Relaxed structures: PbSb2O6

In PbSb2O6, one Sb atom in 12 was replaced by Sn or W. All runs used one cell of 54 atoms, in which the atoms and the lattice relaxed.

PbSb2O6 (P-31m), relaxed in r2SCAN+rVV10:
{"group": "P-31m", "cell": {"a": 5.31, "c": 5.352}, "sites": [["O", "6k", 0, 0.3794, 0.7063], ["Pb", "1a", 0, 0, 0], ["Sb", "2d", "1/3", "2/3", 0.5]]}

Sn substituting for Sb in PbSb2O6 (P-31m), 1 in 12, relaxed in r2SCAN:
{"group": "R32", "cell": {"a": 9.237, "c": 31.915}, "sites": [["O", "18f", 0.0793, 0.873, 0.2016], ["O", "18f", 0.0804, 0.874, 0.3677], ["O", "18f", 0.0806, 0.8737, 0.0345], ["O", "18f", 0.0811, 0.8734, 0.7011], ["O", "18f", 0.0835, 0.868, 0.5351], ["O", "18f", 0.0858, 0.8783, 0.867], ["Pb", "18f", 0.0032, 0.3397, 0.2485], ["Sb", "3a", 0, 0, 0], ["Sb", "6c", 0, 0, 0.1674], ["Sb", "6c", 0, 0, 0.3329], ["Sb", "9d", 0, 0.6664, 0], ["Sb", "9e", 0, 0.6659, 0.5], ["Sn", "3b", 0, 0, 0.5]]}

Sn substituting for Sb in PbSb2O6 (P-31m), 1 in 12, relaxed in PBEsol:
{"group": "R32", "cell": {"a": 9.259, "c": 31.713}, "sites": [["O", "18f", 0.0799, 0.8732, 0.7022], ["O", "18f", 0.081, 0.8743, 0.8683], ["O", "18f", 0.0811, 0.8739, 0.535], ["O", "18f", 0.0818, 0.8738, 0.2016], ["O", "18f", 0.0838, 0.8685, 0.0356], ["O", "18f", 0.0861, 0.8784, 0.3675], ["Pb", "18f", 0.003, 0.3394, 0.7485], ["Sb", "3b", 0, 0, 0.5], ["Sb", "6c", 0, 0, 0.1671], ["Sb", "6c", 0, 0, 0.3326], ["Sb", "9d", 0, 0.6661, 0], ["Sb", "9e", 0, 0.6664, 0.5], ["Sn", "3a", 0, 0, 0]]}

Sn substituting for Sb in PbSb2O6 (P-31m), 1 in 12, relaxed in r2SCAN+rVV10:
{"group": "R32", "cell": {"a": 9.222, "c": 31.57}, "sites": [["O", "18f", 0.079, 0.8728, 0.7021], ["O", "18f", 0.0804, 0.874, 0.8681], ["O", "18f", 0.0806, 0.8737, 0.5348], ["O", "18f", 0.081, 0.8734, 0.2015], ["O", "18f", 0.0834, 0.868, 0.0354], ["O", "18f", 0.0858, 0.8783, 0.3673], ["Pb", "18f", 0.0028, 0.3302, 0.0819], ["Sb", "3b", 0, 0, 0.5], ["Sb", "6c", 0, 0, 0.1671], ["Sb", "6c", 0, 0, 0.3326], ["Sb", "9d", 0, 0.6659, 0], ["Sb", "9e", 0, 0.6665, 0.5], ["Sn", "3a", 0, 0, 0]]}

W substituting for Sb in PbSb2O6 (P-31m), 1 in 12, spin-polarized, relaxed in r2SCAN:
{"group": "R32", "cell": {"a": 9.227, "c": 32.284}, "sites": [["O", "18f", 0.0673, 0.8676, 0.5345], ["O", "18f", 0.0794, 0.8735, 0.367], ["O", "18f", 0.0815, 0.8733, 0.7014], ["O", "18f", 0.0816, 0.8744, 0.034], ["O", "18f", 0.0826, 0.8762, 0.2], ["O", "18f", 0.0826, 0.875, 0.868], ["Pb", "18f", 0.0002, 0.328, 0.4169], ["Sb", "3a", 0, 0, 0], ["Sb", "6c", 0, 0, 0.1659], ["Sb", "6c", 0, 0, 0.3323], ["Sb", "9d", 0, 0.6674, 0], ["Sb", "9e", 0, 0.6639, 0.5], ["W", "3b", 0, 0, 0.5]]}

W substituting for Sb in PbSb2O6 (P-31m), 1 in 12, spin-polarized, relaxed in PBEsol:
{"group": "R32", "cell": {"a": 9.255, "c": 32.062}, "sites": [["O", "18f", 0.0667, 0.8705, 0.0349], ["O", "18f", 0.0798, 0.8736, 0.8675], ["O", "18f", 0.0818, 0.8745, 0.5346], ["O", "18f", 0.0822, 0.8738, 0.2019], ["O", "18f", 0.0822, 0.8745, 0.3688], ["O", "18f", 0.0844, 0.8774, 0.7004], ["Pb", "18f", 0.0002, 0.3292, 0.9167], ["Sb", "3b", 0, 0, 0.5], ["Sb", "6c", 0, 0, 0.1676], ["Sb", "6c", 0, 0, 0.3342], ["Sb", "9d", 0, 0.6643, 0], ["Sb", "9e", 0, 0.6675, 0.5], ["W", "3a", 0, 0, 0]]}

W substituting for Sb in PbSb2O6 (P-31m), 1 in 12, spin-polarized, relaxed in r2SCAN+rVV10:
{"group": "R32", "cell": {"a": 9.213, "c": 31.919}, "sites": [["O", "18f", 0.0665, 0.8672, 0.0349], ["O", "18f", 0.0791, 0.8735, 0.8672], ["O", "18f", 0.0814, 0.8731, 0.2019], ["O", "18f", 0.0816, 0.8744, 0.5344], ["O", "18f", 0.0824, 0.8747, 0.3685], ["O", "18f", 0.0827, 0.8765, 0.7003], ["Pb", "18f", 0.0002, 0.3275, 0.9169], ["Sb", "3b", 0, 0, 0.5], ["Sb", "6c", 0, 0, 0.1679], ["Sb", "6c", 0, 0, 0.3342], ["Sb", "9d", 0, 0.6638, 0], ["Sb", "9e", 0, 0.6675, 0.5], ["W", "3a", 0, 0, 0]]}
